Relaxed structures from a DFT study of MgO (Fm-3m)

They can include metastable forms, forms that only their symmetry keeps from distorting, and reference structures, such as a clean host or a free molecule. Many lattices were held, and may come from another functional.

The perfect crystal (MgO), relaxed in PBEsol with the lattice free:
{"group": "Fm-3m", "cell": {"a": 4.208}, "sites": [["Mg", "4a", 0, 0, 0], ["O", "4b", 0, 0, 0.5]]}
